Relaxed structures from a DFT study of Gd on Si's site in Si3N4 (P63/m)

They can include metastable forms and reference structures, such as a clean host or a free molecule. Learned potentials proposed many of the starting structures, and made any amorphous part.

A periodic cell (GdN48Si35, charge +1, net moment 2 μB), relaxed in DD-RSH-CAM:
84
Lattice="3.8028 -6.5866 5.8122 -7.6055 0 5.8122 -3.8028 -6.5866 -5.8122" pbc="T T T"
N -2.811 -8.739 -2.179
N -2.348 -4.538 -2.198
N -6.345 -6.403 -2.136
N -1.046 -11.228 -0.844
Si -3.626 -9.255 -0.736
N -5.193 -8.53 -0.731
N -9.068 -6.748 -0.706
N -1.471 -6.745 -0.736
Si -6.173 -5.422 -0.73
Si -1.579 -5.008 -0.74
N -4.749 -4.447 -0.734
N -1.369 -1.871 -0.73
Gd -0.07 -12.624 0.702
N -7.589 -8.774 0.746
N -2.829 -8.741 0.719
N 0.033 -8.49 0.716
Si -6.004 -8.08 0.732
Si -8.919 -7.723 0.732
Si -1.553 -7.635 0.718
N -6.197 -6.363 0.735
N -2.388 -4.551 0.723
Si -4 -3.923 0.709
N -3.842 -2.202 0.693
Si -2.294 -1.53 0.715
Si -2.507 -12 2.238
Si -5.421 -11.633 2.183
N -3.846 -10.946 2.165
Si -3.619 -9.25 2.185
N -5.199 -8.535 2.192
N -9.058 -6.76 2.182
N -1.469 -6.751 2.17
Si -6.168 -5.422 2.185
Si 1.39 -5.393 2.182
Si -9.082 -4.971 2.168
Si -1.587 -5.02 2.181
N -7.499 -4.351 2.231
N -4.772 -4.418 2.171
N 0.005 -4.354 2.164
Si -7.345 -2.648 2.189
Si 0.199 -2.65 2.182
N -1.368 -1.871 2.159
N -1.018 -11.256 2.284
N -0.018 -8.815 3.508
N -6.192 -11.158 3.649
Si -0.2 -10.568 3.556
N -2.777 -8.738 3.607
Si -6.029 -8.097 3.649
Si 1.556 -8.097 3.591
Si -9.013 -7.728 3.644
Si -1.375 -7.736 3.605
N -6.202 -6.369 3.639
N 1.247 -6.407 3.572
N -2.423 -4.579 3.628
Si -4.007 -3.892 3.624
N -3.818 -2.185 3.62
N -6.579 -2.13 3.648
Si -2.245 -1.495 3.644
Si -5.176 -1.115 3.637
Si -7.825 -10.542 3.701
N -7.631 -8.777 3.751
N -3.7 -10.933 5.045
Si 1.285 -5.417 5.016
Si -5.284 -11.552 5.095
Si -3.543 -9.235 5.068
N -5.131 -8.525 5.071
N -1.408 -6.788 5.064
Si -6.209 -5.391 5.068
Si -1.622 -5.063 5.081
N -7.588 -4.354 5.106
N -4.817 -4.371 5.076
N -0.055 -4.365 5.074
Si -7.397 -2.646 5.076
N -6.017 -11.125 6.541
N -2.784 -8.725 6.535
Si -5.839 -8.027 6.532
Si -1.394 -7.712 6.53
N 1.325 -6.376 6.531
N -6.142 -6.335 6.525
N -2.447 -4.625 6.533
Si -4.01 -3.909 6.543
N -6.626 -2.054 6.539
N -5.125 -8.514 7.996
N -1.413 -6.772 7.986
N -4.811 -4.38 7.99

A periodic cell (GdN48Si35, net moment 1 μB), relaxed in DD-RSH-CAM:
84
Lattice="3.8028 -6.5866 5.8122 -7.6055 0 5.8122 -3.8028 -6.5866 -5.8122" pbc="T T T"
N -2.809 -8.733 -2.179
N -2.346 -4.55 -2.195
N -6.356 -6.402 -2.129
N -1.046 -11.25 -0.864
Si -3.613 -9.235 -0.722
N -5.193 -8.522 -0.731
N -9.061 -6.756 -0.716
N -1.446 -6.754 -0.735
Si -6.176 -5.412 -0.727
Si -1.573 -5.031 -0.736
N -4.746 -4.452 -0.728
N -1.369 -1.863 -0.726
Gd -0.059 -12.621 0.703
N -7.587 -8.769 0.733
N -2.824 -8.715 0.721
N 0.012 -8.638 0.72
Si -6.004 -8.072 0.733
Si -8.92 -7.72 0.731
Si -1.421 -7.7 0.722
N -6.202 -6.355 0.738
N -2.383 -4.55 0.723
Si -3.992 -3.924 0.71
N -3.845 -2.2 0.702
Si -2.297 -1.526 0.715
Si -2.515 -11.998 2.243
Si -5.418 -11.624 2.183
N -3.845 -10.934 2.166
Si -3.61 -9.227 2.174
N -5.2 -8.529 2.188
N -9.048 -6.767 2.185
N -1.452 -6.759 2.174
Si -6.17 -5.412 2.19
Si 1.397 -5.397 2.166
Si -9.073 -4.982 2.173
Si -1.581 -5.042 2.176
N -4.768 -4.418 2.171
N 0.006 -4.351 2.166
N -7.497 -4.338 2.232
Si 0.201 -2.651 2.185
Si -7.379 -2.626 2.178
N -1.365 -1.861 2.159
N -1.018 -11.28 2.307
N -0.025 -8.818 3.545
N -6.19 -11.163 3.65
Si -0.194 -10.567 3.563
N -2.79 -8.723 3.614
Si -6.032 -8.094 3.65
Si 1.546 -8.1 3.589
Si -1.377 -7.732 3.606
N -6.196 -6.361 3.638
N 1.244 -6.407 3.566
N -2.419 -4.579 3.624
Si -4.001 -3.89 3.622
N -3.817 -2.182 3.612
N -6.594 -2.117 3.639
Si -2.244 -1.492 3.645
Si -5.18 -1.117 3.629
Si -7.822 -10.533 3.698
N -7.628 -8.778 3.721
Si -9.002 -7.728 3.65
N -3.7 -10.92 5.044
Si 1.278 -5.417 5.006
Si -5.276 -11.559 5.093
Si -3.575 -9.211 5.072
N -5.163 -8.522 5.079
N -1.408 -6.78 5.068
Si -6.2 -5.391 5.08
Si -1.617 -5.055 5.079
N -4.814 -4.356 5.07
N -0.053 -4.353 5.074
N -7.586 -4.349 5.101
Si -7.401 -2.644 5.072
N -5.99 -11.161 6.542
N -2.793 -8.714 6.534
Si -5.983 -8.05 6.53
Si -1.4 -7.71 6.528
N 1.319 -6.371 6.531
N -6.115 -6.311 6.522
N -2.444 -4.617 6.532
Si -4.01 -3.904 6.542
N -6.626 -2.053 6.538
N -5.16 -8.515 7.988
N -1.413 -6.766 7.984
N -4.809 -4.37 7.99

A periodic cell (GdN48Si35, charge -1), relaxed in DD-RSH-CAM:
84
Lattice="3.8028 -6.5866 5.8122 -7.6055 0 5.8122 -3.8028 -6.5866 -5.8122" pbc="T T T"
N -2.798 -8.744 -2.176
N -2.4 -4.584 -2.193
N -6.307 -6.47 -2.105
Si -4.037 -3.967 -2.064
N -1.255 -11.072 -1.12
N -8.976 -6.828 -0.752
Si -3.575 -9.297 -0.726
N -5.154 -8.565 -0.706
N -1.49 -6.744 -0.742
Si -6.188 -5.45 -0.707
Si -1.582 -5.026 -0.734
N -1.379 -1.946 -0.745
N -4.764 -4.474 -0.6
Gd -0.361 -10.501 0.73
N -7.586 -8.777 0.707
N -2.714 -8.826 0.732
N 0.059 -8.408 0.747
Si -5.999 -8.106 0.738
Si -8.966 -7.731 0.726
Si -1.392 -7.631 0.735
N -2.37 -4.563 0.745
N -3.785 -2.187 0.731
Si -2.197 -1.492 0.722
N -6.19 -6.389 0.754
Si -3.967 -3.909 0.78
N -3.872 -10.996 2.161
Si -3.585 -9.294 2.189
N -5.166 -8.557 2.187
N -8.965 -6.825 2.209
N -1.511 -6.747 2.209
Si -6.184 -5.44 2.196
Si 1.412 -5.398 2.167
Si -9.113 -5.096 2.188
Si -1.568 -5.032 2.202
N -7.535 -4.392 2.237
N -4.779 -4.433 2.195
N 0.022 -4.368 2.19
Si -7.382 -2.681 2.183
Si 0.222 -2.652 2.177
N -1.366 -1.951 2.181
Si -2.536 -12.076 2.28
N -1.252 -11.088 2.577
Si -7.837 -10.518 3.532
N 1.27 -6.461 3.541
N -6.237 -11.225 3.633
N -0.032 -8.834 3.638
N -2.8 -8.749 3.633
Si 1.556 -8.155 3.591
Si -1.39 -7.751 3.621
N -6.177 -6.383 3.647
N -2.414 -4.59 3.644
Si -3.995 -3.913 3.62
N -6.576 -2.164 3.629
N -3.792 -2.223 3.601
Si -5.158 -1.173 3.619
N -7.597 -8.799 3.658
Si -6.005 -8.112 3.651
Si -8.983 -7.752 3.657
Si -2.21 -1.56 3.654
N -3.735 -10.981 5.028
Si 1.274 -5.49 4.979
N -4.818 -4.361 5.037
Si -5.314 -11.69 5.065
Si -3.582 -9.269 5.082
N -5.151 -8.543 5.093
N -1.414 -6.808 5.082
Si -6.198 -5.388 5.069
Si -1.623 -5.085 5.09
N -7.592 -4.366 5.092
N -0.06 -4.411 5.093
Si -7.393 -2.647 5.077
N -5.984 -11.313 6.533
N -2.772 -8.778 6.538
Si -5.958 -7.983 6.533
Si -1.377 -7.758 6.531
N -6.045 -6.267 6.515
N 1.424 -6.343 6.535
N -2.461 -4.649 6.525
Si -4.009 -3.897 6.478
N -6.588 -2.142 6.533
N -4.809 -4.372 7.891
N -5.15 -8.545 7.976
N -1.406 -6.808 7.977
Si -1.638 -5.087 7.983

A periodic cell (GdN48Si35, charge +3), relaxed in DD-RSH-CAM:
84
Lattice="3.8028 -6.5866 5.8122 -7.6055 0 5.8122 -3.8028 -6.5866 -5.8122" pbc="T T T"
N -2.846 -8.759 -2.169
N -6.247 -6.428 -2.192
N -2.4 -4.576 -2.187
Si -1.436 -7.783 -2.149
N -1.106 -11.035 -0.832
Si -3.726 -9.275 -0.774
Si -6.172 -5.481 -0.76
Si -1.554 -5.027 -0.785
N -5.273 -8.581 -0.744
N -9.048 -6.754 -0.699
N -1.538 -6.771 -0.741
N -4.779 -4.454 -0.735
N -1.399 -2.019 -0.742
Gd -0.805 -9.494 0.696
N -3.014 -8.54 0.721
Si -6.076 -8.128 0.72
Si -9.015 -7.75 0.728
Si -2.362 -6.915 0.737
N -6.173 -6.401 0.716
N -2.517 -4.954 0.742
Si -4.059 -3.956 0.726
N -3.77 -2.265 0.688
Si -2.21 -1.521 0.712
N -7.655 -8.797 0.755
N -3.833 -10.977 2.132
Si -2.442 -12.041 2.177
Si -3.706 -9.273 2.212
N -5.271 -8.576 2.195
N -9.024 -6.833 2.206
N -1.52 -6.762 2.199
Si -6.2 -5.478 2.174
Si 1.383 -5.444 2.193
N -7.565 -4.419 2.207
N -4.817 -4.446 2.188
N 0.009 -4.394 2.163
Si -7.255 -2.727 2.21
Si 0.19 -2.668 2.171
N -1.418 -2.04 2.163
N -1.108 -11.03 2.256
Si -9.116 -5.138 2.284
Si -1.554 -5.024 2.284
N 0.005 -8.797 3.446
N -6.213 -11.183 3.599
Si -7.843 -10.57 3.635
Si -0.229 -10.541 3.582
N -2.753 -8.784 3.568
Si 1.596 -8.113 3.62
Si -1.378 -7.755 3.61
N -6.246 -6.399 3.639
N 1.34 -6.417 3.608
Si -4.037 -3.913 3.646
N -3.843 -2.209 3.626
Si -2.265 -1.547 3.604
Si -5.183 -1.14 3.644
Si -6.04 -8.109 3.654
N -2.439 -4.59 3.665
N -6.543 -2.204 3.671
N -7.634 -8.81 3.86
Si -5.281 -11.63 4.957
N -3.715 -10.988 5.031
Si -3.463 -9.297 5.039
N -5.003 -8.487 5
N -1.399 -6.829 5.071
Si 1.357 -5.458 5.071
Si -6.228 -5.442 5.073
Si -1.614 -5.097 5.105
N -7.599 -4.393 5.12
N -4.838 -4.44 5.083
N -0.033 -4.397 5.101
Si -7.395 -2.665 5.095
N -2.721 -8.815 6.531
Si -5.518 -7.986 6.507
Si -1.329 -7.767 6.533
N -6.202 -6.446 6.53
N 1.356 -6.409 6.527
N -2.463 -4.646 6.526
Si -4.032 -3.93 6.528
N -6.618 -2.16 6.545
N -5.916 -10.972 6.556
N -6.287 -9.854 6.954
N -4.979 -8.459 8.032
N -1.41 -6.813 7.983
Si -1.609 -5.088 7.95
N -4.825 -4.435 7.966

A periodic cell (GdN48Si35, atomic moments summing to 0.7 μB), relaxed in r2SCAN:
84
Lattice="3.8028 -6.5866 5.8122 -7.6055 0 5.8122 -3.8028 -6.5866 -5.8122" pbc="T T T"
N -2.806 -8.737 -2.17
N -2.35 -4.55 -2.184
N -6.357 -6.407 -2.126
N -1.035 -11.252 -0.831
Si -3.611 -9.24 -0.713
N -5.194 -8.531 -0.726
N -9.061 -6.755 -0.707
N -1.445 -6.756 -0.72
Si -6.183 -5.42 -0.721
Si -1.575 -5.033 -0.725
N -4.751 -4.46 -0.731
N -1.364 -1.868 -0.722
Gd -0.061 -12.622 0.71
N -7.591 -8.773 0.745
N -2.82 -8.723 0.729
N 0.008 -8.678 0.727
Si -6.003 -8.083 0.74
Si -8.922 -7.719 0.741
Si -1.408 -7.722 0.729
N -6.207 -6.364 0.743
N -2.387 -4.548 0.73
Si -3.999 -3.93 0.712
N -3.848 -2.204 0.704
Si -2.294 -1.534 0.72
Si -2.513 -12.004 2.242
Si -5.421 -11.626 2.19
N -3.845 -10.941 2.17
Si -3.606 -9.235 2.179
N -5.198 -8.539 2.198
N -9.051 -6.765 2.197
N -1.451 -6.764 2.176
Si -6.177 -5.422 2.196
Si 1.395 -5.409 2.173
Si -9.087 -4.979 2.177
Si -1.582 -5.046 2.18
N -4.774 -4.425 2.175
N 0.007 -4.357 2.172
N -7.505 -4.347 2.235
Si 0.205 -2.656 2.192
Si -7.375 -2.635 2.187
N -1.362 -1.867 2.166
N -1.011 -11.281 2.287
N -0.024 -8.824 3.545
Si -0.197 -10.573 3.556
N -2.786 -8.733 3.62
Si 1.552 -8.104 3.595
Si -1.377 -7.735 3.609
N -6.2 -6.373 3.645
N 1.244 -6.412 3.578
N -2.422 -4.581 3.628
Si -4.009 -3.898 3.63
N -3.82 -2.188 3.617
N -6.589 -2.124 3.646
Si -2.244 -1.5 3.649
Si -5.182 -1.116 3.637
N -6.191 -11.159 3.656
Si -7.823 -10.538 3.717
N -7.628 -8.781 3.736
Si -6.025 -8.103 3.663
Si -9.004 -7.726 3.663
Si 1.282 -5.421 5.019
Si -5.289 -11.557 5.104
N -3.706 -10.927 5.053
Si -3.571 -9.22 5.08
N -5.156 -8.532 5.092
N -1.41 -6.782 5.07
Si -6.204 -5.406 5.09
Si -1.62 -5.057 5.084
N -7.585 -4.356 5.11
N -4.82 -4.364 5.081
N -0.052 -4.358 5.083
Si -7.396 -2.65 5.08
N -6.019 -11.153 6.55
N -2.789 -8.722 6.542
Si -5.998 -8.076 6.54
Si -1.401 -7.71 6.532
N 1.315 -6.379 6.537
N -6.12 -6.331 6.531
N -2.447 -4.62 6.538
N -6.62 -2.061 6.545
Si -4.017 -3.909 6.555
N -5.154 -8.524 7.995
N -1.416 -6.768 7.989
N -4.813 -4.377 8.008
